Relaxed structures: GaAlInB5N8

Biaxial strain was applied to GaAlInB5N8 in the (001) plane. Positive strain is tensile. Indices refer to the conventional cell of the ordered crystal (Pm). The atoms and the rest of the lattice relaxed, so that the only stress is the imposed one.

GaAlInB5N8 (Pm), -0.75% biaxial strain in the (001) plane, relaxed in PBEsol:
{"group": "Pm", "cell": {"a": 4.731, "b": 2.762, "c": 9.983, "beta": 90.17}, "sites": [["Al", "1a", 0.5023, 0, 0.5614], ["B", "1a", 0.036, 0, 0.9198], ["B", "1a", 0.9878, 0, 0.4089], ["B", "1b", 0.0054, 0.5, 0.1754], ["B", "1b", 0.0232, 0.5, 0.653], ["B", "1b", 0.4417, 0.5, 0.3322], ["Ga", "1a", 0.5112, 0, 0.1046], ["In", "1b", 0.5274, 0.5, 0.8253], ["N", "1a", 0.3342, 0, 0.3976], ["N", "1a", 0.3391, 0, 0.9414], ["N", "1a", 0.8993, 0, 0.5788], ["N", "1a", 0.9112, 0, 0.093], ["N", "1b", 0.3314, 0.5, 0.1947], ["N", "1b", 0.337, 0.5, 0.6431], ["N", "1b", 0.859, 0.5, 0.3367], ["N", "1b", 0.9538, 0.5, 0.8341]]}

GaAlInB5N8 (Pm), -2.25% biaxial strain in the (001) plane, other dimensions held, relaxed in PBEsol:
{"group": "Pm", "cell": {"a": 4.66, "b": 2.72, "c": 9.902, "beta": 90.01}, "sites": [["Al", "1a", 0.5022, 0, 0.5604], ["B", "1a", 0.0352, 0, 0.9204], ["B", "1a", 0.9853, 0, 0.4091], ["B", "1b", 0.0065, 0.5, 0.1741], ["B", "1b", 0.0207, 0.5, 0.6543], ["B", "1b", 0.4487, 0.5, 0.3329], ["Ga", "1a", 0.5131, 0, 0.1045], ["In", "1b", 0.5278, 0.5, 0.8237], ["N", "1a", 0.3322, 0, 0.3976], ["N", "1a", 0.3406, 0, 0.9423], ["N", "1a", 0.8986, 0, 0.5796], ["N", "1a", 0.9132, 0, 0.0919], ["N", "1b", 0.3321, 0.5, 0.1956], ["N", "1b", 0.3361, 0.5, 0.643], ["N", "1b", 0.8518, 0.5, 0.3367], ["N", "1b", 0.9559, 0.5, 0.8338]]}
